Relaxed structures: BaGaSbF

Films of BaGaSbF with (100) faces were cut to different thicknesses. Each has the bulk's composition, and bare surfaces. Indices refer to the conventional cell of the ordered crystal (P4/nmm). The in-plane lattice was held at the bulk's, and all atoms relaxed.

BaGaSbF (P4/nmm), relaxed in r2SCAN+D3(BJ)-ATM+SOC:
{"group": "P4/nmm", "origin": 2, "cell": {"a": 4.848, "c": 8.324}, "sites": [["Ba", "2c", 0.25, 0.25, 0.6438], ["F", "2b", 0.25, 0.75, 0.5], ["Ga", "2a", 0.25, 0.75, 0], ["Sb", "2c", 0.25, 0.25, 0.1623]]}

The (100) surface of BaGaSbF (P4/nmm), 4.8 Å film, relaxed in r2SCAN:
8
Lattice="4.8622 0 0 0 8.4159 0 0 0 15.4081" pbc="T T F"
Sb 2.431 7.296 6.259
Ga 0 0.235 6.534
Ba 2.431 2.924 6.692
F 0 3.935 6.752
F 2.431 4.481 8.656
Ba 0 5.492 8.716
Ga 2.431 8.181 8.875
Sb 0 1.12 9.149

The (100) surface of BaGaSbF (P4/nmm), 4.8 Å film, relaxed in PBEsol:
8
Lattice="4.8161 0 0 0 8.248 0 0 0 15.4081" pbc="T T F"
Sb 2.408 7.129 6.239
Ga 0 0.231 6.552
Ba 2.408 2.855 6.711
F 0 3.85 6.75
F 2.408 4.398 8.658
Ba 0 5.393 8.697
Ga 2.408 8.017 8.856
Sb 0 1.119 9.169

The (100) surface of BaGaSbF (P4/nmm), 4.8 Å film, relaxed in r2SCAN+D3(BJ)-ATM+SOC:
8
Lattice="4.8483 0 0 0 8.325 0 0 0 15.4081" pbc="T T F"
Sb 2.424 7.193 6.269
Ga 0 0.225 6.529
Ba 2.424 2.914 6.659
F 0 3.915 6.737
F 2.424 4.41 8.671
Ba 0 5.411 8.749
Ga 2.424 8.1 8.879
Sb 0 1.132 9.139

The (100) surface of BaGaSbF (P4/nmm), 7.2 Å film, relaxed in r2SCAN:
12
Lattice="4.8622 0 0 0 8.4159 0 0 0 17.8161" pbc="T T F"
Ga 0 0.208 6.32
Sb 2.431 7.174 6.517
Ba 2.431 2.937 6.691
F 0 3.993 6.758
Sb 0 1.278 8.908
F 2.431 4.216 8.908
Ba 0 5.463 8.908
Ga 2.431 8.315 8.908
Ba 2.431 2.937 11.125
F 0 3.993 11.058
Sb 2.431 7.174 11.299
Ga 0 0.208 11.496

The (100) surface of BaGaSbF (P4/nmm), 7.2 Å film, relaxed in PBEsol:
12
Lattice="4.8161 0 0 0 8.248 0 0 0 17.8161" pbc="T T F"
Ga 0 0.125 6.461
Sb 2.408 7.033 6.504
Ba 2.408 2.869 6.707
F 0 3.922 6.729
Sb 0 1.371 8.908
F 2.408 4.142 8.908
Ba 0 5.335 8.908
Ga 2.408 8.192 8.908
Ba 2.408 2.869 11.109
F 0 3.922 11.087
Sb 2.408 7.033 11.312
Ga 0 0.125 11.355

The (100) surface of BaGaSbF (P4/nmm), 7.2 Å film, relaxed in r2SCAN+D3(BJ)-ATM+SOC:
12
Lattice="4.8483 0 0 0 8.325 0 0 0 17.8161" pbc="T T F"
Ga 0 0.2 6.321
Sb 2.424 7.076 6.518
Ba 2.424 2.915 6.677
F 0 3.961 6.743
Sb 0 1.273 8.908
F 2.424 4.167 8.908
Ba 0 5.406 8.908
Ga 2.424 8.225 8.908
Ba 2.424 2.915 11.139
F 0 3.961 11.073
Sb 2.424 7.076 11.298
Ga 0 0.2 11.495

The (100) surface of BaGaSbF (P4/nmm), 9.6 Å film, relaxed in r2SCAN:
16
Lattice="4.8622 0 0 0 8.4159 0 0 0 20.2242" pbc="T T F"
Ga 0 0.211 6.363
Sb 2.431 7.14 6.415
Ba 2.431 2.928 6.736
F 0 3.957 6.784
Ga 2.431 8.352 8.775
F 2.431 4.192 8.948
Ba 0 5.444 8.88
Sb 0 1.328 9.052
Sb 2.431 7.088 11.172
Ba 2.431 2.972 11.345
F 0 4.224 11.277
Ga 0 0.064 11.449
F 2.431 4.459 13.44
Ba 0 5.488 13.488
Sb 0 1.276 13.809
Ga 2.431 8.205 13.861

The (100) surface of BaGaSbF (P4/nmm), 9.6 Å film, relaxed in PBEsol:
16
Lattice="4.8161 0 0 0 8.248 0 0 0 20.2242" pbc="T T F"
Ga 0 0.211 6.412
Sb 2.408 6.982 6.419
Ba 2.408 2.867 6.78
F 0 3.89 6.812
Ga 2.408 8.188 8.779
Ba 0 5.358 8.895
F 2.408 4.117 8.962
Sb 0 1.332 9.058
Sb 2.408 6.916 11.166
Ba 2.408 2.89 11.329
F 0 4.131 11.262
Ga 0 0.06 11.445
F 2.408 4.358 13.412
Ba 0 5.381 13.445
Sb 0 1.266 13.805
Ga 2.408 8.037 13.813

The (100) surface of BaGaSbF (P4/nmm), 9.6 Å film, relaxed in r2SCAN+D3(BJ)-ATM+SOC:
16
Lattice="4.8483 0 0 0 8.325 0 0 0 20.2242" pbc="T T F"
Ga 0 0.208 6.362
Sb 2.424 7.047 6.423
Ba 2.424 2.915 6.721
F 0 3.932 6.775
Ga 2.424 8.264 8.78
F 2.424 4.148 8.947
Ba 0 5.392 8.889
Sb 0 1.322 9.047
Sb 2.424 7.003 11.177
Ba 2.424 2.933 11.335
F 0 4.177 11.277
Ga 0 0.061 11.445
F 2.424 4.393 13.449
Ba 0 5.41 13.503
Sb 0 1.278 13.802
Ga 2.424 8.117 13.862
